Relaxed structures from a DFT study of Sr on Ge's site in Ge (Fd-3m)

They can include metastable forms and reference structures, such as a clean host or a free molecule. Learned potentials proposed many of the starting structures, and made any amorphous part.

A periodic cell (Ge127Sr, charge -2), relaxed in r2SCAN:
128
Lattice="11.353 -11.353 0 11.353 0 11.353 0 -11.353 11.353" pbc="T T T"
Sr 12.532 -11.343 1.483
Ge 10.669 -9.211 1.979
Ge 7.799 -6.39 2.129
Ge 5 -3.589 2.089
Ge 3.056 -1.648 3.07
Ge 9.244 -10.554 3.491
Ge 6.393 -7.813 3.558
Ge 3.554 -4.974 3.554
Ge 12.028 -13.599 3.663
Ge 10.612 -12.036 4.948
Ge 13.443 -9.191 4.947
Ge 7.807 -9.246 4.976
Ge 4.965 -6.4 4.975
Ge 10.65 -6.382 4.978
Ge 7.804 -3.549 4.97
Ge 5.017 -0.672 5.026
Ge 2.107 -3.654 5.075
Ge 9.221 -13.474 6.376
Ge 14.907 -13.489 6.397
Ge 6.385 -10.643 6.392
Ge 12.063 -10.649 6.377
Ge 3.546 -7.811 6.403
Ge 9.217 -7.804 6.383
Ge 6.383 -4.971 6.393
Ge 12.046 -16.405 6.471
Ge 10.635 -14.903 7.806
Ge 7.802 -12.072 7.809
Ge 13.481 -12.067 7.812
Ge 4.965 -9.245 7.808
Ge 10.64 -9.231 7.802
Ge 16.313 -9.216 7.803
Ge 7.805 -6.394 7.816
Ge 13.479 -6.385 7.807
Ge 4.963 -3.556 7.825
Ge 10.651 -3.557 7.799
Ge 7.817 -0.706 7.83
Ge 2.11 -6.454 7.873
Ge 9.223 -16.319 9.223
Ge 14.898 -16.341 9.233
Ge 6.377 -13.479 9.228
Ge 12.061 -13.489 9.227
Ge 17.748 -13.492 9.233
Ge 3.502 -10.575 9.242
Ge 9.216 -10.643 9.226
Ge 14.903 -10.644 9.226
Ge 6.371 -7.805 9.225
Ge 12.054 -7.805 9.224
Ge 9.219 -4.96 9.223
Ge 12.087 -19.232 9.297
Ge 10.636 -17.753 10.64
Ge 7.801 -14.91 10.641
Ge 13.479 -14.913 10.65
Ge 10.638 -12.068 10.645
Ge 16.328 -12.063 10.649
Ge 4.945 -12.041 10.612
Ge 7.792 -9.228 10.649
Ge 13.479 -9.225 10.646
Ge 19.159 -9.216 10.638
Ge 10.641 -6.381 10.649
Ge 16.317 -6.383 10.636
Ge 13.446 -3.529 10.609
Ge 4.966 -6.391 10.667
Ge 7.81 -3.552 10.668
Ge 10.707 -0.567 10.656
Ge 1.999 -9.365 10.776
Ge 14.854 -19.184 11.992
Ge 3.57 -13.512 12.019
Ge 20.607 -13.428 11.979
Ge 9.196 -19.134 12.076
Ge 6.411 -16.354 12.053
Ge 12.057 -16.335 12.065
Ge 17.742 -16.327 12.062
Ge 9.216 -13.487 12.064
Ge 14.903 -13.486 12.06
Ge 6.368 -10.65 12.066
Ge 12.059 -10.648 12.066
Ge 17.751 -10.643 12.065
Ge 9.216 -7.805 12.062
Ge 14.903 -7.803 12.062
Ge 12.065 -4.96 12.065
Ge 13.48 -17.768 13.477
Ge 10.638 -14.911 13.483
Ge 16.326 -14.906 13.485
Ge 7.796 -12.07 13.486
Ge 13.483 -12.069 13.489
Ge 19.196 -12.057 13.475
Ge 4.949 -9.195 13.46
Ge 10.636 -9.226 13.486
Ge 16.326 -9.225 13.482
Ge 7.802 -6.391 13.495
Ge 13.483 -6.389 13.488
Ge 10.615 -3.534 13.459
Ge 11.978 -19.154 14.859
Ge 17.731 -19.166 14.899
Ge 9.218 -16.329 14.907
Ge 14.887 -16.326 14.885
Ge 20.578 -16.315 14.895
Ge 6.376 -13.489 14.907
Ge 12.054 -13.487 14.904
Ge 17.749 -13.465 14.882
Ge 9.215 -10.648 14.903
Ge 14.904 -10.641 14.904
Ge 12.06 -7.807 14.904
Ge 14.946 -21.954 14.952
Ge 16.312 -17.738 16.314
Ge 13.482 -14.908 16.323
Ge 19.152 -14.896 16.312
Ge 10.638 -12.064 16.329
Ge 16.326 -12.067 16.323
Ge 7.803 -9.224 16.331
Ge 13.479 -9.227 16.329
Ge 10.636 -6.391 16.327
Ge 14.884 -19.156 17.729
Ge 20.578 -19.162 17.739
Ge 12.053 -16.321 17.739
Ge 17.733 -16.317 17.733
Ge 9.217 -13.486 17.749
Ge 14.887 -13.471 17.739
Ge 12.062 -10.649 17.749
Ge 17.779 -21.986 17.79
Ge 19.154 -17.738 19.154
Ge 16.313 -14.896 19.155
Ge 13.483 -12.064 19.183
Ge 10.642 -9.223 19.171
Ge 20.575 -22.009 20.578
Ge 17.728 -19.156 20.574
Ge 14.888 -16.311 20.575
Ge 11.984 -13.447 20.571

A periodic cell (Ge127Sr), relaxed in r2SCAN:
128
Lattice="11.353 -11.353 0 11.353 0 11.353 0 -11.353 11.353" pbc="T T T"
Sr 11.847 -10.413 1.874
Ge 7.845 -6.425 2.132
Ge 5.014 -3.593 2.149
Ge 2.498 -1.077 2.276
Ge 9.864 -8.442 2.767
Ge 12.084 -13.544 3.546
Ge 9.086 -10.636 3.626
Ge 6.377 -7.804 3.558
Ge 3.538 -4.966 3.552
Ge 10.668 -12.048 4.949
Ge 13.469 -9.246 4.949
Ge 4.963 -6.381 4.974
Ge 2.135 -3.574 5.015
Ge 7.803 -3.54 4.973
Ge 4.995 -0.712 5.014
Ge 7.708 -9.223 5.074
Ge 10.645 -6.282 5.076
Ge 12.053 -16.339 6.41
Ge 9.221 -13.475 6.351
Ge 14.899 -13.477 6.401
Ge 12.055 -10.633 6.399
Ge 3.547 -7.803 6.393
Ge 9.206 -7.784 6.403
Ge 6.381 -4.958 6.392
Ge 6.31 -10.648 6.469
Ge 10.642 -14.88 7.79
Ge 7.814 -12.062 7.798
Ge 13.478 -12.057 7.815
Ge 10.632 -9.209 7.814
Ge 16.304 -9.22 7.791
Ge 2.127 -6.399 7.815
Ge 7.795 -6.372 7.828
Ge 13.485 -6.392 7.797
Ge 4.966 -3.545 7.822
Ge 7.822 -0.705 7.815
Ge 4.912 -9.22 7.871
Ge 10.644 -3.487 7.872
Ge 12.125 -19.208 9.243
Ge 9.221 -16.301 9.202
Ge 14.894 -16.322 9.227
Ge 6.403 -13.491 9.206
Ge 12.054 -13.474 9.226
Ge 17.744 -13.473 9.226
Ge 9.216 -10.637 9.225
Ge 14.896 -10.633 9.226
Ge 6.366 -7.788 9.239
Ge 12.061 -7.794 9.225
Ge 9.211 -4.942 9.238
Ge 3.464 -10.593 9.289
Ge 10.69 -17.716 10.572
Ge 7.805 -14.907 10.648
Ge 13.477 -14.896 10.643
Ge 10.637 -12.055 10.648
Ge 16.317 -12.058 10.643
Ge 4.989 -12.035 10.591
Ge 19.137 -9.269 10.573
Ge 7.799 -9.213 10.643
Ge 13.476 -9.218 10.647
Ge 10.638 -6.375 10.642
Ge 16.33 -6.384 10.649
Ge 13.457 -3.564 10.592
Ge 4.958 -6.372 10.666
Ge 7.794 -3.537 10.666
Ge 1.963 -9.356 10.789
Ge 10.778 -0.539 10.796
Ge 9.219 -19.15 11.891
Ge 3.678 -13.608 11.938
Ge 14.853 -19.188 11.987
Ge 20.609 -13.432 11.988
Ge 6.411 -16.341 12.072
Ge 12.051 -16.309 12.059
Ge 17.727 -16.306 12.07
Ge 9.217 -13.478 12.062
Ge 14.892 -13.472 12.06
Ge 6.384 -10.64 12.056
Ge 12.058 -10.637 12.068
Ge 17.73 -10.63 12.059
Ge 9.223 -7.798 12.058
Ge 14.899 -7.796 12.06
Ge 12.065 -4.96 12.057
Ge 13.501 -17.729 13.448
Ge 19.15 -12.08 13.448
Ge 4.959 -9.194 13.444
Ge 10.617 -3.537 13.444
Ge 10.638 -14.893 13.486
Ge 16.309 -14.888 13.488
Ge 7.805 -12.053 13.481
Ge 13.479 -12.057 13.49
Ge 10.639 -9.217 13.486
Ge 16.313 -9.217 13.485
Ge 7.801 -6.379 13.476
Ge 13.476 -6.383 13.48
Ge 14.965 -22.014 14.899
Ge 17.738 -19.159 14.89
Ge 9.224 -16.309 14.911
Ge 14.884 -16.306 14.899
Ge 20.582 -16.316 14.889
Ge 6.388 -13.469 14.904
Ge 12.056 -13.475 14.904
Ge 17.727 -13.463 14.898
Ge 9.223 -10.639 14.905
Ge 14.896 -10.634 14.905
Ge 12.062 -7.8 14.905
Ge 12.056 -19.013 14.982
Ge 16.32 -17.729 16.297
Ge 13.476 -14.887 16.335
Ge 19.151 -14.899 16.296
Ge 10.644 -12.055 16.328
Ge 16.308 -12.054 16.335
Ge 7.806 -9.215 16.322
Ge 13.476 -9.221 16.33
Ge 10.638 -6.382 16.322
Ge 14.898 -19.153 17.705
Ge 20.584 -19.162 17.742
Ge 17.739 -16.317 17.728
Ge 9.226 -13.478 17.745
Ge 17.761 -21.984 17.762
Ge 12.071 -16.239 17.823
Ge 14.888 -13.466 17.75
Ge 12.059 -10.638 17.752
Ge 19.159 -17.737 19.148
Ge 16.32 -14.901 19.147
Ge 13.475 -12.054 19.186
Ge 10.642 -9.221 19.178
Ge 20.63 -22.056 20.597
Ge 17.723 -19.152 20.555
Ge 14.912 -16.335 20.562
Ge 12.014 -13.392 20.645

A periodic cell (Ge127Sr, charge -1, atomic moments summing to 0.6 μB), relaxed in r2SCAN:
128
Lattice="11.353 -11.353 0 11.353 0 11.353 0 -11.353 11.353" pbc="T T T"
Sr 11.658 -10.229 1.76
Ge 7.826 -6.407 2.1
Ge 5.013 -3.594 2.148
Ge 2.315 -0.897 2.087
Ge 9.744 -8.325 3
Ge 12.113 -13.504 3.524
Ge 6.385 -7.801 3.556
Ge 3.545 -4.965 3.561
Ge 9.104 -10.665 3.652
Ge 10.668 -12.075 4.959
Ge 13.494 -9.249 4.959
Ge 4.966 -6.387 4.979
Ge 2.127 -3.558 4.996
Ge 7.806 -3.547 4.98
Ge 4.977 -0.708 4.997
Ge 7.707 -9.239 5.077
Ge 10.657 -6.286 5.079
Ge 12.061 -16.328 6.404
Ge 9.229 -13.487 6.375
Ge 14.9 -13.481 6.4
Ge 12.055 -10.636 6.397
Ge 3.551 -7.805 6.402
Ge 9.208 -7.79 6.406
Ge 6.383 -4.964 6.401
Ge 6.307 -10.654 6.478
Ge 10.638 -14.899 7.81
Ge 7.813 -12.068 7.807
Ge 13.479 -12.059 7.817
Ge 10.634 -9.214 7.82
Ge 16.32 -9.219 7.811
Ge 2.125 -6.392 7.812
Ge 7.8 -6.381 7.837
Ge 13.488 -6.394 7.807
Ge 4.965 -3.546 7.826
Ge 7.811 -0.706 7.814
Ge 4.913 -9.23 7.879
Ge 10.65 -3.493 7.88
Ge 12.126 -19.198 9.243
Ge 9.227 -16.322 9.227
Ge 14.897 -16.327 9.233
Ge 6.4 -13.489 9.218
Ge 12.058 -13.481 9.232
Ge 17.746 -13.478 9.233
Ge 9.219 -10.641 9.233
Ge 14.902 -10.639 9.232
Ge 6.368 -7.796 9.247
Ge 12.061 -7.799 9.233
Ge 9.216 -4.949 9.247
Ge 3.477 -10.61 9.298
Ge 10.679 -17.749 10.606
Ge 7.805 -14.908 10.649
Ge 4.979 -12.059 10.62
Ge 19.168 -9.26 10.607
Ge 16.328 -6.386 10.649
Ge 13.477 -3.559 10.62
Ge 13.478 -14.904 10.654
Ge 10.642 -12.06 10.654
Ge 16.323 -12.06 10.654
Ge 7.799 -9.222 10.656
Ge 13.48 -9.223 10.654
Ge 4.96 -6.381 10.674
Ge 10.641 -6.38 10.655
Ge 7.8 -3.541 10.673
Ge 1.981 -9.354 10.769
Ge 10.775 -0.56 10.774
Ge 9.251 -19.184 11.982
Ge 14.858 -19.196 12.005
Ge 3.66 -13.594 12.007
Ge 20.615 -13.44 12.005
Ge 6.398 -16.331 12.067
Ge 12.055 -16.325 12.07
Ge 17.727 -16.308 12.078
Ge 9.222 -13.485 12.068
Ge 14.899 -13.481 12.068
Ge 6.379 -10.647 12.069
Ge 12.06 -10.64 12.077
Ge 17.744 -10.636 12.07
Ge 9.22 -7.801 12.071
Ge 14.904 -7.802 12.068
Ge 12.066 -4.959 12.069
Ge 13.504 -17.741 13.471
Ge 10.643 -14.899 13.493
Ge 16.313 -14.894 13.504
Ge 7.804 -12.064 13.489
Ge 13.484 -12.064 13.494
Ge 19.16 -12.087 13.47
Ge 4.948 -9.213 13.468
Ge 10.639 -9.22 13.498
Ge 16.318 -9.223 13.493
Ge 7.798 -6.38 13.489
Ge 13.483 -6.384 13.488
Ge 10.632 -3.53 13.468
Ge 14.923 -22.048 14.877
Ge 17.734 -19.167 14.896
Ge 9.22 -16.318 14.909
Ge 14.888 -16.314 14.909
Ge 20.586 -16.316 14.895
Ge 6.384 -13.479 14.914
Ge 12.059 -13.479 14.912
Ge 17.733 -13.47 14.908
Ge 9.22 -10.646 14.913
Ge 14.898 -10.639 14.912
Ge 12.065 -7.801 14.913
Ge 12.083 -19.035 15.008
Ge 16.322 -17.738 16.312
Ge 13.48 -14.892 16.343
Ge 19.157 -14.904 16.311
Ge 10.645 -12.061 16.337
Ge 16.311 -12.061 16.342
Ge 7.802 -9.22 16.331
Ge 13.48 -9.225 16.337
Ge 10.639 -6.383 16.331
Ge 14.907 -19.164 17.728
Ge 17.743 -16.323 17.737
Ge 17.748 -21.995 17.757
Ge 20.588 -19.169 17.75
Ge 12.074 -16.241 17.832
Ge 9.225 -13.484 17.756
Ge 14.891 -13.472 17.755
Ge 12.061 -10.641 17.761
Ge 19.163 -17.743 19.158
Ge 16.324 -14.904 19.155
Ge 13.479 -12.06 19.192
Ge 10.644 -9.226 19.189
Ge 20.619 -22.061 20.598
Ge 17.744 -19.16 20.582
Ge 14.908 -16.333 20.571
Ge 12.027 -13.409 20.652

A periodic cell (Ge127Sr, charge -2), relaxed in r2SCAN:
128
Lattice="11.353 -11.353 0 11.353 0 11.353 0 -11.353 11.353" pbc="T T T"
Ge 2.014 -0.597 1.983
Ge 7.718 -6.291 2.092
Ge 4.915 -3.482 2.115
Ge 9.683 -8.266 3.09
Ge 12.144 -13.458 3.508
Ge 3.547 -4.952 3.549
Ge 9.212 -10.686 3.575
Ge 6.379 -7.79 3.552
Ge 10.684 -12.094 4.944
Ge 13.514 -9.25 4.952
Ge 7.774 -9.249 4.995
Ge 4.957 -6.376 4.963
Ge 2.12 -3.547 4.962
Ge 7.803 -3.523 4.968
Ge 4.969 -0.686 4.969
Ge 10.672 -6.296 5.052
Ge 12.066 -16.31 6.381
Ge 9.232 -13.471 6.374
Ge 14.902 -13.478 6.38
Ge 6.365 -10.643 6.412
Ge 12.057 -10.634 6.381
Ge 3.542 -7.792 6.389
Ge 9.217 -7.792 6.402
Ge 6.38 -4.952 6.392
Ge 10.64 -14.895 7.795
Ge 7.806 -12.061 7.795
Ge 13.48 -12.055 7.794
Ge 4.968 -9.216 7.796
Ge 10.643 -9.214 7.808
Ge 16.318 -9.208 7.799
Ge 2.11 -6.378 7.798
Ge 7.8 -6.371 7.814
Ge 13.486 -6.372 7.804
Ge 4.959 -3.535 7.813
Ge 10.649 -3.488 7.842
Ge 7.803 -0.678 7.807
Ge 12.14 -19.206 9.229
Ge 9.237 -16.329 9.215
Ge 14.899 -16.326 9.225
Ge 6.397 -13.485 9.216
Ge 12.065 -13.479 9.221
Ge 17.749 -13.476 9.226
Ge 3.585 -10.646 9.18
Ge 9.221 -10.638 9.224
Ge 14.906 -10.641 9.222
Ge 6.376 -7.793 9.231
Ge 12.064 -7.794 9.228
Ge 9.222 -4.946 9.229
Ge 10.675 -17.758 10.606
Ge 7.811 -14.902 10.625
Ge 13.477 -14.905 10.64
Ge 4.967 -12.073 10.625
Ge 10.643 -12.06 10.635
Ge 16.33 -12.054 10.641
Ge 2.098 -9.421 10.618
Ge 7.795 -9.223 10.64
Ge 13.488 -9.219 10.635
Ge 19.174 -9.242 10.604
Ge 10.646 -6.37 10.64
Ge 16.32 -6.375 10.63
Ge 13.492 -3.527 10.63
Ge 4.954 -6.388 10.66
Ge 7.813 -3.532 10.658
Ge 10.828 -0.588 10.72
Ge 14.861 -19.228 11.965
Ge 9.139 -19.072 12.027
Ge 17.74 -16.314 12.048
Ge 6.312 -16.235 12.046
Ge 20.64 -13.435 11.969
Ge 12.054 -16.326 12.066
Ge 9.217 -13.476 12.059
Ge 14.904 -13.48 12.057
Ge 3.493 -13.418 12.081
Ge 6.369 -10.641 12.061
Ge 12.062 -10.635 12.06
Ge 17.749 -10.629 12.064
Ge 9.22 -7.797 12.055
Ge 14.899 -7.792 12.06
Ge 12.063 -4.941 12.06
Sr 11.456 -21.172 12.658
Ge 13.497 -17.771 13.442
Ge 19.189 -12.078 13.436
Ge 10.634 -14.895 13.476
Ge 16.326 -14.898 13.476
Ge 7.796 -12.056 13.474
Ge 13.484 -12.059 13.472
Ge 4.925 -9.229 13.467
Ge 10.642 -9.213 13.474
Ge 16.317 -9.211 13.475
Ge 7.801 -6.377 13.473
Ge 13.479 -6.368 13.472
Ge 10.649 -3.499 13.464
Ge 14.875 -22.07 14.863
Ge 17.727 -19.169 14.874
Ge 9.213 -16.305 14.914
Ge 14.899 -16.334 14.879
Ge 20.594 -16.302 14.873
Ge 6.375 -13.467 14.909
Ge 12.058 -13.477 14.897
Ge 17.756 -13.47 14.882
Ge 9.223 -10.64 14.896
Ge 14.902 -10.637 14.898
Ge 12.067 -7.795 14.899
Ge 12.093 -19.084 14.995
Ge 16.322 -17.744 16.302
Ge 13.488 -14.904 16.297
Ge 19.169 -14.896 16.299
Ge 10.644 -12.054 16.318
Ge 16.333 -12.057 16.302
Ge 7.799 -9.217 16.307
Ge 13.481 -9.22 16.316
Ge 10.641 -6.373 16.308
Ge 17.736 -21.987 17.741
Ge 14.895 -19.154 17.732
Ge 20.586 -19.162 17.729
Ge 17.744 -16.317 17.723
Ge 14.907 -13.482 17.711
Ge 12.062 -10.636 17.746
Ge 12.077 -16.243 17.807
Ge 9.216 -13.46 17.751
Ge 19.162 -17.74 19.14
Ge 16.325 -14.899 19.137
Ge 13.495 -12.073 19.139
Ge 10.639 -9.218 19.169
Ge 20.626 -22.058 20.598
Ge 17.746 -19.156 20.575
Ge 14.905 -16.312 20.573
Ge 12.056 -13.438 20.606

A periodic cell (Ge53Sr), relaxed in r2SCAN:
54
Lattice="8.5147 -8.5147 0 8.5147 0 8.5147 0 -8.5147 8.5147" pbc="T T T"
Sr 9.211 -7.755 1.988
Ge 5.001 -3.562 2.153
Ge 2.668 -1.229 2.407
Ge 7.215 -5.782 2.493
Ge 9.255 -10.761 3.559
Ge 6.252 -7.777 3.569
Ge 3.539 -4.982 3.563
Ge 7.843 -9.188 4.869
Ge 10.626 -6.407 4.869
Ge 2.133 -3.615 5.039
Ge 5.059 -0.696 5.05
Ge 4.885 -6.392 5.055
Ge 7.825 -3.446 5.067
Ge 6.41 -10.621 6.281
Ge 9.261 -13.578 6.43
Ge 12.094 -10.658 6.386
Ge 3.445 -7.783 6.444
Ge 9.234 -7.796 6.355
Ge 6.369 -4.939 6.385
Ge 7.861 -12.014 7.697
Ge 5.014 -9.184 7.709
Ge 13.456 -6.416 7.698
Ge 10.618 -3.58 7.709
Ge 10.659 -9.221 7.759
Ge 7.805 -6.375 7.761
Ge 4.97 -3.547 7.843
Ge 1.868 -6.643 7.95
Ge 8.076 -0.433 7.964
Ge 6.353 -13.423 9.01
Ge 3.639 -10.718 9.03
Ge 11.977 -13.568 9.077
Ge 14.997 -10.548 9.07
Ge 9.228 -10.624 9.196
Ge 6.403 -7.806 9.198
Ge 12.065 -7.788 9.193
Ge 9.237 -4.968 9.196
Ge 13.508 -9.234 10.547
Ge 7.795 -3.52 10.549
Ge 10.669 -12.071 10.55
Ge 7.818 -9.214 10.623
Ge 4.958 -6.362 10.552
Ge 10.647 -6.383 10.619
Ge 14.918 -13.48 11.992
Ge 12.066 -10.627 11.993
Ge 12.205 -16.342 12.078
Ge 9.209 -13.328 12.092
Ge 6.419 -10.617 12.085
Ge 9.234 -7.798 12.058
Ge 13.492 -12.054 13.383
Ge 10.665 -9.231 13.449
Ge 7.802 -6.364 13.446
Ge 12.06 -13.485 14.795
Ge 15.022 -16.334 14.95
Ge 9.219 -10.52 14.967

A periodic cell (Ge127Sr), relaxed in r2SCAN:
128
Lattice="11.353 -11.353 0 11.353 0 11.353 0 -11.353 11.353" pbc="T T T"
Sr 12.027 -10.594 1.942
Ge 7.825 -6.405 2.142
Ge 4.978 -3.555 2.146
Ge 2.649 -1.229 2.45
Ge 10.04 -8.619 2.562
Ge 12.082 -13.59 3.59
Ge 9.102 -10.633 3.605
Ge 6.382 -7.816 3.567
Ge 3.54 -4.972 3.563
Ge 10.668 -12.045 4.941
Ge 13.465 -9.251 4.939
Ge 4.967 -6.387 4.975
Ge 7.808 -3.549 4.975
Ge 7.728 -9.229 5.063
Ge 10.647 -6.307 5.069
Ge 2.133 -3.613 5.052
Ge 5.037 -0.713 5.058
Ge 12.054 -16.37 6.448
Ge 9.228 -13.48 6.352
Ge 14.905 -13.486 6.412
Ge 12.063 -10.644 6.399
Ge 3.548 -7.81 6.398
Ge 9.22 -7.803 6.409
Ge 6.388 -4.969 6.399
Ge 6.329 -10.658 6.461
Ge 10.643 -14.887 7.792
Ge 7.82 -12.069 7.795
Ge 13.483 -12.063 7.814
Ge 10.644 -9.223 7.813
Ge 16.306 -9.221 7.795
Ge 2.129 -6.431 7.847
Ge 7.804 -6.385 7.826
Ge 13.488 -6.403 7.794
Ge 4.973 -3.554 7.825
Ge 7.853 -0.71 7.848
Ge 4.919 -9.23 7.857
Ge 10.648 -3.496 7.861
Ge 9.218 -16.304 9.206
Ge 14.906 -16.337 9.238
Ge 6.405 -13.494 9.209
Ge 12.057 -13.48 9.231
Ge 17.756 -13.487 9.236
Ge 9.227 -10.65 9.229
Ge 14.9 -10.638 9.231
Ge 6.371 -7.802 9.239
Ge 12.069 -7.807 9.231
Ge 9.221 -4.954 9.24
Ge 12.112 -19.234 9.273
Ge 3.471 -10.602 9.279
Ge 10.695 -17.707 10.575
Ge 7.803 -14.909 10.648
Ge 13.484 -14.903 10.635
Ge 10.645 -12.062 10.65
Ge 16.325 -12.063 10.635
Ge 5.002 -12.021 10.58
Ge 19.129 -9.273 10.575
Ge 7.806 -9.224 10.635
Ge 13.481 -9.226 10.649
Ge 10.645 -6.384 10.637
Ge 16.328 -6.382 10.648
Ge 13.443 -3.581 10.578
Ge 4.961 -6.394 10.674
Ge 7.81 -3.544 10.672
Ge 1.932 -9.422 10.796
Ge 10.839 -0.511 10.808
Ge 9.169 -19.099 11.884
Ge 3.644 -13.576 11.895
Ge 14.839 -19.222 11.97
Ge 20.638 -13.424 11.969
Ge 6.395 -16.329 12.089
Ge 12.058 -16.308 12.066
Ge 17.739 -16.321 12.068
Ge 9.223 -13.487 12.067
Ge 14.901 -13.479 12.057
Ge 6.4 -10.65 12.065
Ge 12.065 -10.645 12.076
Ge 17.729 -10.635 12.066
Ge 9.229 -7.809 12.06
Ge 14.905 -7.804 12.066
Ge 12.072 -4.977 12.066
Ge 13.504 -17.743 13.433
Ge 19.163 -12.082 13.432
Ge 4.964 -9.206 13.434
Ge 10.626 -3.543 13.435
Ge 10.643 -14.896 13.488
Ge 16.319 -14.895 13.477
Ge 7.814 -12.065 13.486
Ge 13.486 -12.068 13.484
Ge 10.644 -9.223 13.484
Ge 16.314 -9.222 13.488
Ge 7.811 -6.389 13.476
Ge 13.485 -6.394 13.486
Ge 15.016 -22.02 14.944
Ge 17.74 -19.17 14.894
Ge 9.236 -16.317 14.921
Ge 14.893 -16.321 14.895
Ge 20.59 -16.32 14.894
Ge 6.394 -13.472 14.919
Ge 12.063 -13.48 14.913
Ge 17.742 -13.47 14.896
Ge 9.229 -10.646 14.911
Ge 14.898 -10.645 14.911
Ge 12.066 -7.81 14.911
Ge 12.054 -19.032 14.962
Ge 16.324 -17.738 16.295
Ge 13.483 -14.901 16.324
Ge 19.157 -14.904 16.296
Ge 10.648 -12.06 16.329
Ge 16.32 -12.062 16.324
Ge 7.808 -9.227 16.322
Ge 13.48 -9.229 16.329
Ge 10.647 -6.388 16.322
Ge 14.899 -19.163 17.704
Ge 20.585 -19.165 17.741
Ge 17.741 -16.321 17.732
Ge 14.896 -13.476 17.742
Ge 17.791 -21.986 17.806
Ge 12.078 -16.26 17.818
Ge 9.23 -13.482 17.75
Ge 12.063 -10.644 17.759
Ge 19.161 -17.741 19.143
Ge 16.321 -14.901 19.143
Ge 13.485 -12.067 19.174
Ge 10.642 -9.223 19.174
Ge 20.655 -22.048 20.628
Ge 17.724 -19.151 20.561
Ge 14.913 -16.341 20.559
Ge 12.019 -13.401 20.639

A periodic cell (Ge53Sr), relaxed in r2SCAN:
54
Lattice="8.5147 -8.5147 0 8.5147 0 8.5147 0 -8.5147 8.5147" pbc="T T T"
Sr 0.472 -0.563 0.417
Ge 7.948 -6.542 1.9
Ge 4.99 -3.533 2.153
Ge 2.47 -0.68 2.499
Ge 6.436 -7.699 3.491
Ge 9.257 -10.587 3.6
Ge 3.55 -4.948 3.561
Ge 7.828 -3.712 4.838
Ge 7.799 -9.14 4.952
Ge 4.936 -6.416 4.963
Ge 10.672 -6.312 5.017
Ge 2.116 -3.563 4.989
Ge 5.143 -0.782 5.171
Ge 12.019 -10.659 6.431
Ge 6.402 -10.556 6.399
Ge 9.234 -7.758 6.399
Ge 6.343 -4.965 6.371
Ge 9.26 -13.464 6.466
Ge 3.47 -7.698 6.455
Ge 6.951 -1.48 6.959
Ge 7.799 -12.013 7.795
Ge 10.629 -9.191 7.821
Ge 4.961 -9.132 7.788
Ge 7.791 -6.345 7.799
Ge 4.817 -3.684 7.842
Ge 10.634 -3.464 7.847
Ge 13.485 -6.259 7.871
Ge 1.842 -6.558 7.984
Ge 11.909 -13.606 9.22
Ge 14.723 -10.734 9.229
Ge 9.226 -10.627 9.242
Ge 12.07 -7.763 9.219
Ge 9.221 -4.936 9.229
Ge 6.459 -13.437 9.283
Ge 3.597 -10.555 9.268
Ge 6.387 -7.758 9.253
Ge 10.642 -12.071 10.647
Ge 7.811 -9.196 10.647
Ge 10.644 -6.358 10.645
Ge 7.824 -3.487 10.639
Ge 13.481 -9.177 10.653
Ge 4.976 -6.324 10.658
Ge 9.229 -13.622 11.937
Ge 12.048 -10.611 12.045
Ge 14.914 -13.397 12.078
Ge 6.431 -10.656 12.066
Ge 9.219 -7.77 12.075
Ge 12.257 -16.205 12.28
Ge 13.496 -11.967 13.486
Ge 10.665 -9.177 13.481
Ge 7.844 -6.29 13.475
Ge 9.218 -10.755 14.706
Ge 12.083 -13.369 14.932
Ge 14.998 -16.118 15.017

A periodic cell (Ge53Sr), relaxed in r2SCAN:
54
Lattice="8.5147 -8.5147 0 8.5147 0 8.5147 0 -8.5147 8.5147" pbc="T T T"
Sr 0.549 -0.528 0.407
Ge 7.977 -6.578 1.907
Ge 5.033 -3.545 2.151
Ge 2.514 -0.705 2.519
Ge 6.46 -7.697 3.506
Ge 9.284 -10.59 3.605
Ge 3.582 -4.95 3.56
Ge 7.872 -3.721 4.838
Ge 7.826 -9.144 4.96
Ge 4.97 -6.41 4.973
Ge 10.699 -6.327 5.027
Ge 2.148 -3.564 4.99
Ge 5.185 -0.79 5.175
Ge 12.059 -10.661 6.434
Ge 6.433 -10.568 6.408
Ge 9.269 -7.773 6.41
Ge 6.384 -4.963 6.381
Ge 9.301 -13.464 6.474
Ge 3.511 -7.695 6.462
Ge 7.001 -1.433 6.977
Ge 7.831 -12.024 7.81
Ge 10.666 -9.201 7.83
Ge 4.995 -9.14 7.8
Ge 7.822 -6.359 7.802
Ge 13.515 -6.265 7.872
Ge 4.869 -3.669 7.85
Ge 10.656 -3.471 7.857
Ge 1.908 -6.539 7.976
Ge 11.962 -13.595 9.228
Ge 14.773 -10.714 9.234
Ge 12.104 -7.769 9.226
Ge 9.245 -4.946 9.232
Ge 6.501 -13.466 9.296
Ge 3.628 -10.569 9.276
Ge 9.259 -10.632 9.252
Ge 6.428 -7.771 9.261
Ge 10.675 -6.36 10.646
Ge 7.86 -3.486 10.639
Ge 10.669 -12.079 10.655
Ge 7.847 -9.204 10.659
Ge 13.514 -9.177 10.665
Ge 5.022 -6.331 10.66
Ge 9.261 -13.648 11.935
Ge 14.948 -13.394 12.081
Ge 6.47 -10.667 12.072
Ge 12.078 -10.615 12.054
Ge 9.255 -7.773 12.079
Ge 12.289 -16.203 12.276
Ge 13.523 -11.975 13.496
Ge 10.696 -9.177 13.492
Ge 7.885 -6.286 13.475
Ge 9.241 -10.755 14.72
Ge 12.105 -13.374 14.941
Ge 15.026 -16.108 15.008
